Relaxed structures: Ga6PAs4Sb

In Ga6PAs4Sb, every Ga atom was replaced by Al or In. Each began in the structure of Ga6PAs4Sb, and the atoms and the lattice relaxed within its symmetry.

Ga6PAs4Sb (P3m1), relaxed in r2SCAN (our DFT code):
{"group": "P3m1", "cell": {"a": 4.023, "c": 19.937}, "sites": [["As", "1b", "1/3", "2/3", 0.1298], ["As", "1b", "1/3", "2/3", 0.4593], ["As", "1c", "2/3", "1/3", 0.2945], ["As", "1c", "2/3", "1/3", 0.624], ["Ga", "1b", "1/3", "2/3", 0.007], ["Ga", "1b", "1/3", "2/3", 0.3357], ["Ga", "1b", "1/3", "2/3", 0.6655], ["Ga", "1c", "2/3", "1/3", 0.1708], ["Ga", "1c", "2/3", "1/3", 0.5004], ["Ga", "1c", "2/3", "1/3", 0.8216], ["P", "1b", "1/3", "2/3", 0.7849], ["Sb", "1c", "2/3", "1/3", 0.9545]]}

Ga6PAs4Sb (P3m1), relaxed in PBEsol (our DFT code):
{"group": "P3m1", "cell": {"a": 4.017, "c": 19.886}, "sites": [["As", "1b", "1/3", "2/3", 0.13], ["As", "1b", "1/3", "2/3", 0.4597], ["As", "1c", "2/3", "1/3", 0.2948], ["As", "1c", "2/3", "1/3", 0.6243], ["Ga", "1b", "1/3", "2/3", 0.0073], ["Ga", "1b", "1/3", "2/3", 0.3359], ["Ga", "1b", "1/3", "2/3", 0.6653], ["Ga", "1c", "2/3", "1/3", 0.1711], ["Ga", "1c", "2/3", "1/3", 0.5006], ["Ga", "1c", "2/3", "1/3", 0.8205], ["P", "1b", "1/3", "2/3", 0.7849], ["Sb", "1c", "2/3", "1/3", 0.9537]]}

Ga6PAs4Sb (P3m1), relaxed in HISS (our DFT code):
{"group": "P3m1", "cell": {"a": 4.004, "c": 19.836}, "sites": [["As", "1b", "1/3", "2/3", 0.1297], ["As", "1b", "1/3", "2/3", 0.4593], ["As", "1c", "2/3", "1/3", 0.2945], ["As", "1c", "2/3", "1/3", 0.6241], ["Ga", "1b", "1/3", "2/3", 0.0068], ["Ga", "1b", "1/3", "2/3", 0.3356], ["Ga", "1b", "1/3", "2/3", 0.6655], ["Ga", "1c", "2/3", "1/3", 0.1707], ["Ga", "1c", "2/3", "1/3", 0.5004], ["Ga", "1c", "2/3", "1/3", 0.8217], ["P", "1b", "1/3", "2/3", 0.785], ["Sb", "1c", "2/3", "1/3", 0.9546]]}

Ga6PAs4Sb (P3m1), relaxed in HSE06 (VASP):
{"group": "P3m1", "cell": {"a": 4.029, "c": 19.946}, "sites": [["As", "1b", "1/3", "2/3", 0.1298], ["As", "1b", "1/3", "2/3", 0.4593], ["As", "1c", "2/3", "1/3", 0.2945], ["As", "1c", "2/3", "1/3", 0.6241], ["Ga", "1b", "1/3", "2/3", 0.0068], ["Ga", "1b", "1/3", "2/3", 0.3356], ["Ga", "1b", "1/3", "2/3", 0.6655], ["Ga", "1c", "2/3", "1/3", 0.1707], ["Ga", "1c", "2/3", "1/3", 0.5004], ["Ga", "1c", "2/3", "1/3", 0.8217], ["P", "1b", "1/3", "2/3", 0.785], ["Sb", "1c", "2/3", "1/3", 0.9546]]}

Al6PAs4Sb (P3m1), relaxed in PBEsol (our DFT code):
{"group": "P3m1", "cell": {"a": 4.033, "c": 19.928}, "sites": [["Al", "1b", "1/3", "2/3", 0.0075], ["Al", "1b", "1/3", "2/3", 0.3359], ["Al", "1b", "1/3", "2/3", 0.6652], ["Al", "1c", "2/3", "1/3", 0.1714], ["Al", "1c", "2/3", "1/3", 0.5004], ["Al", "1c", "2/3", "1/3", 0.8199], ["As", "1b", "1/3", "2/3", 0.1309], ["As", "1b", "1/3", "2/3", 0.4597], ["As", "1c", "2/3", "1/3", 0.2952], ["As", "1c", "2/3", "1/3", 0.6242], ["P", "1b", "1/3", "2/3", 0.7847], ["Sb", "1c", "2/3", "1/3", 0.9531]]}

Al6PAs4Sb (P3m1), relaxed in HISS (our DFT code):
{"group": "P3m1", "cell": {"a": 4.023, "c": 19.891}, "sites": [["Al", "1b", "1/3", "2/3", 0.0074], ["Al", "1b", "1/3", "2/3", 0.3359], ["Al", "1b", "1/3", "2/3", 0.6651], ["Al", "1c", "2/3", "1/3", 0.1713], ["Al", "1c", "2/3", "1/3", 0.5003], ["Al", "1c", "2/3", "1/3", 0.8203], ["As", "1b", "1/3", "2/3", 0.1308], ["As", "1b", "1/3", "2/3", 0.4596], ["As", "1c", "2/3", "1/3", 0.2951], ["As", "1c", "2/3", "1/3", 0.624], ["P", "1b", "1/3", "2/3", 0.7846], ["Sb", "1c", "2/3", "1/3", 0.9536]]}

Al6PAs4Sb (P3m1), relaxed in HSE06 (VASP):
{"group": "P3m1", "cell": {"a": 4.036, "c": 19.943}, "sites": [["Al", "1b", "1/3", "2/3", 0.0075], ["Al", "1b", "1/3", "2/3", 0.3359], ["Al", "1b", "1/3", "2/3", 0.6651], ["Al", "1c", "2/3", "1/3", 0.1714], ["Al", "1c", "2/3", "1/3", 0.5003], ["Al", "1c", "2/3", "1/3", 0.8201], ["As", "1b", "1/3", "2/3", 0.1309], ["As", "1b", "1/3", "2/3", 0.4596], ["As", "1c", "2/3", "1/3", 0.2951], ["As", "1c", "2/3", "1/3", 0.624], ["P", "1b", "1/3", "2/3", 0.7846], ["Sb", "1c", "2/3", "1/3", 0.9535]]}

In6PAs4Sb (P3m1), relaxed in r2SCAN (our DFT code):
{"group": "P3m1", "cell": {"a": 4.337, "c": 21.455}, "sites": [["As", "1b", "1/3", "2/3", 0.1301], ["As", "1b", "1/3", "2/3", 0.4594], ["As", "1c", "2/3", "1/3", 0.2947], ["As", "1c", "2/3", "1/3", 0.6241], ["In", "1b", "1/3", "2/3", 0.0072], ["In", "1b", "1/3", "2/3", 0.3358], ["In", "1b", "1/3", "2/3", 0.6651], ["In", "1c", "2/3", "1/3", 0.1711], ["In", "1c", "2/3", "1/3", 0.5003], ["In", "1c", "2/3", "1/3", 0.8213], ["P", "1b", "1/3", "2/3", 0.7853], ["Sb", "1c", "2/3", "1/3", 0.9537]]}

In6PAs4Sb (P3m1), relaxed in PBEsol (our DFT code):
{"group": "P3m1", "cell": {"a": 4.318, "c": 21.355}, "sites": [["As", "1b", "1/3", "2/3", 0.13], ["As", "1b", "1/3", "2/3", 0.4596], ["As", "1c", "2/3", "1/3", 0.2948], ["As", "1c", "2/3", "1/3", 0.6243], ["In", "1b", "1/3", "2/3", 0.007], ["In", "1b", "1/3", "2/3", 0.3358], ["In", "1b", "1/3", "2/3", 0.6652], ["In", "1c", "2/3", "1/3", 0.171], ["In", "1c", "2/3", "1/3", 0.5005], ["In", "1c", "2/3", "1/3", 0.821], ["P", "1b", "1/3", "2/3", 0.7854], ["Sb", "1c", "2/3", "1/3", 0.9533]]}

In6PAs4Sb (P3m1), relaxed in HISS (our DFT code):
{"group": "P3m1", "cell": {"a": 4.305, "c": 21.208}, "sites": [["As", "1b", "1/3", "2/3", 0.1296], ["As", "1b", "1/3", "2/3", 0.4595], ["As", "1c", "2/3", "1/3", 0.2945], ["As", "1c", "2/3", "1/3", 0.6244], ["In", "1b", "1/3", "2/3", 0.0056], ["In", "1b", "1/3", "2/3", 0.3353], ["In", "1b", "1/3", "2/3", 0.6656], ["In", "1c", "2/3", "1/3", 0.1701], ["In", "1c", "2/3", "1/3", 0.5004], ["In", "1c", "2/3", "1/3", 0.8227], ["P", "1b", "1/3", "2/3", 0.7858], ["Sb", "1c", "2/3", "1/3", 0.9545]]}

Al6PAs4Sb (P3m1), held on the lattice of Ga6PAs4Sb, relaxed in r2SCAN (our DFT code):
{"group": "P3m1", "cell": {"a": 4.023, "c": 19.938}, "sites": [["Al", "1b", "1/3", "2/3", 0.0077], ["Al", "1b", "1/3", "2/3", 0.336], ["Al", "1b", "1/3", "2/3", 0.6651], ["Al", "1c", "2/3", "1/3", 0.1715], ["Al", "1c", "2/3", "1/3", 0.5004], ["Al", "1c", "2/3", "1/3", 0.8203], ["As", "1b", "1/3", "2/3", 0.1309], ["As", "1b", "1/3", "2/3", 0.4595], ["As", "1c", "2/3", "1/3", 0.2951], ["As", "1c", "2/3", "1/3", 0.6238], ["P", "1b", "1/3", "2/3", 0.7845], ["Sb", "1c", "2/3", "1/3", 0.9533]]}

Al6PAs4Sb (P3m1), held on the lattice of Ga6PAs4Sb, relaxed in PBEsol (our DFT code):
{"group": "P3m1", "cell": {"a": 4.017, "c": 19.886}, "sites": [["Al", "1b", "1/3", "2/3", 0.0076], ["Al", "1b", "1/3", "2/3", 0.336], ["Al", "1b", "1/3", "2/3", 0.6653], ["Al", "1c", "2/3", "1/3", 0.1714], ["Al", "1c", "2/3", "1/3", 0.5005], ["Al", "1c", "2/3", "1/3", 0.82], ["As", "1b", "1/3", "2/3", 0.1308], ["As", "1b", "1/3", "2/3", 0.4596], ["As", "1c", "2/3", "1/3", 0.2951], ["As", "1c", "2/3", "1/3", 0.6241], ["P", "1b", "1/3", "2/3", 0.7847], ["Sb", "1c", "2/3", "1/3", 0.9529]]}

Al6PAs4Sb (P3m1), held on the lattice of Ga6PAs4Sb, relaxed in HISS (our DFT code):
{"group": "P3m1", "cell": {"a": 4.004, "c": 19.836}, "sites": [["Al", "1b", "1/3", "2/3", 0.0075], ["Al", "1b", "1/3", "2/3", 0.3359], ["Al", "1b", "1/3", "2/3", 0.6651], ["Al", "1c", "2/3", "1/3", 0.1714], ["Al", "1c", "2/3", "1/3", 0.5004], ["Al", "1c", "2/3", "1/3", 0.8203], ["As", "1b", "1/3", "2/3", 0.1308], ["As", "1b", "1/3", "2/3", 0.4595], ["As", "1c", "2/3", "1/3", 0.295], ["As", "1c", "2/3", "1/3", 0.624], ["P", "1b", "1/3", "2/3", 0.7846], ["Sb", "1c", "2/3", "1/3", 0.9534]]}

Al6PAs4Sb (P3m1), held on the lattice of Ga6PAs4Sb, relaxed in HSE06 (VASP):
{"group": "P3m1", "cell": {"a": 4.029, "c": 19.949}, "sites": [["Al", "1b", "1/3", "2/3", 0.0076], ["Al", "1b", "1/3", "2/3", 0.3359], ["Al", "1b", "1/3", "2/3", 0.6651], ["Al", "1c", "2/3", "1/3", 0.1714], ["Al", "1c", "2/3", "1/3", 0.5004], ["Al", "1c", "2/3", "1/3", 0.8201], ["As", "1b", "1/3", "2/3", 0.1309], ["As", "1b", "1/3", "2/3", 0.4596], ["As", "1c", "2/3", "1/3", 0.2951], ["As", "1c", "2/3", "1/3", 0.624], ["P", "1b", "1/3", "2/3", 0.7845], ["Sb", "1c", "2/3", "1/3", 0.9534]]}
